Relaxed structures: YScInN3

In YScInN3, every Sc atom was replaced by Al or Ga. Each began in the structure of YScInN3, and the atoms and the lattice relaxed within its symmetry.

YGaInN3 (P3m1), held on the lattice of YScInN3, relaxed in PBEsol:
{"group": "P3m1", "cell": {"a": 3.321, "c": 7.946}, "sites": [["Ga", "1a", 0, 0, 0.668], ["In", "1b", "1/3", "2/3", 0.9938], ["N", "1a", 0, 0, 0.1644], ["N", "1b", "1/3", "2/3", 0.5167], ["N", "1c", "2/3", "1/3", 0.8144], ["Y", "1c", "2/3", "1/3", 0.3428]]}
